Relaxed structures: Na2HgO2

In Na2HgO2, every Na atom was replaced by K or Cs. Each began in the structure of Na2HgO2, and the atoms and the lattice relaxed within its symmetry.

Na2HgO2 (I4/mmm), relaxed in PBEsol (Quantum ESPRESSO):
{"group": "I4/mmm", "cell": {"a": 3.407, "c": 13.302}, "sites": [["Hg", "2a", 0, 0, 0], ["Na", "4e", 0, 0, 0.3241], ["O", "4e", 0, 0, 0.1483]]}

Na2HgO2 (I4/mmm), relaxed in PBE+D3 (GPAW):
{"group": "I4/mmm", "cell": {"a": 3.427, "c": 13.407}, "sites": [["Hg", "2a", 0, 0, 0], ["Na", "4e", 0, 0, 0.3211], ["O", "4e", 0, 0, 0.149]]}

K2HgO2 (I4/mmm), relaxed in r2SCAN (VASP):
{"group": "I4/mmm", "cell": {"a": 3.899, "c": 14.035}, "sites": [["Hg", "2a", 0, 0, 0], ["K", "4e", 0, 0, 0.33], ["O", "4e", 0, 0, 0.1416]]}

K2HgO2 (I4/mmm), relaxed in PBE+D3 (GPAW):
{"group": "I4/mmm", "cell": {"a": 3.939, "c": 14.094}, "sites": [["Hg", "2a", 0, 0, 0], ["K", "4e", 0, 0, 0.3288], ["O", "4e", 0, 0, 0.1413]]}

Cs2HgO2 (I4/mmm), relaxed in PBEsol (Quantum ESPRESSO):
{"group": "I4/mmm", "cell": {"a": 4.377, "c": 14.34}, "sites": [["Cs", "4e", 0, 0, 0.3351], ["Hg", "2a", 0, 0, 0], ["O", "4e", 0, 0, 0.1368]]}

Cs2HgO2 (I4/mmm), relaxed in PBE+D3 (GPAW):
{"group": "I4/mmm", "cell": {"a": 4.487, "c": 14.641}, "sites": [["Cs", "4e", 0, 0, 0.334], ["Hg", "2a", 0, 0, 0], ["O", "4e", 0, 0, 0.1359]]}
